Trigonal LaAg3AuIn from first principles

This crystal was built from LaCu4In (F-43m) by replacing Cu by Ag, then replacing 25% of the Ag by Au in an ordered pattern.

Method
r2SCAN: meta-GGA DFT (our DFT code), gave the structure
HSE06: hybrid DFT (our DFT code), relaxed for itself
PBEsol: plane-wave DFT (our DFT code), relaxed for itself
MACE-MPA-0: machine-learned potential, relaxed for itself

Computing times, on virtual CPUs of a shared Intel Xeon server
Method | k-points | One run
r2SCAN (our DFT code) | 6×6×6 | 3.1 min on 1 CPU
PBEsol (our DFT code) | 6×6×6 | 86 s on 1 CPU
r2SCAN+D3(BJ) (VASP) | 6×6×6 | not given
TASK (VASP) | 6×6×6 | not given
PBE0-1/3 (VASP) | 3×3×3 | not given
HSE06 (our DFT code) | 3×3×3 | 2.1 min on 1 CPU
MACE-MPA-0 | n/a | under 1 s on 1 CPU
One run is the wall time to compute the 6-atom cell from scratch, at fixed geometry with those k-points, plus any analysis of its bands, orbitals and charges, which differs between methods. Semilocal runs correct the energies, forces and stresses of HSE06 (our DFT code) for a coarse k-mesh, and a single run's time leaves them out.

The HSE06 k-mesh is coarse, which can put its gap about 0.1 eV off.

Structure
The crystal is trigonal (R3m). Its primitive cell in JSON:
{"lattice_angstrom": [[-2.8058, -2.8058, 3.968], [0.0, -5.6688, -0.0404], [2.8058, -2.8058, 3.968]], "species": ["Au", "Ag", "Ag", "Ag", "In", "La"], "fractional": [[0.3735, 0.8796, 0.3735], [0.3748, 0.3785, 0.8718], [0.3748, 0.3785, 0.3748], [0.8718, 0.3785, 0.3748], [0.7536, 0.7391, 0.7536], [0.0014, 0.9958, 0.0014]]}

Properties
Property | r2SCAN | HSE06 | PBEsol | MACE-MPA-0
Band gap (eV) | 0.17 | 0.28 | 0.05 | n/a
Formation energy (eV/atom) | −0.375 | −0.386 | −0.359 | −0.345
Volume per atom (Å³) | 21.14 | 21.34 | 20.41 | 21.53
Bulk modulus (GPa) | n/a | n/a | 98 | 72
Shear modulus (GPa) | n/a | n/a | 37 | 21
Debye temperature from elasticity (K) | n/a | n/a | 230 | 175

Stability
At 0 K, r2SCAN finds no imaginary vibration at the zone centre.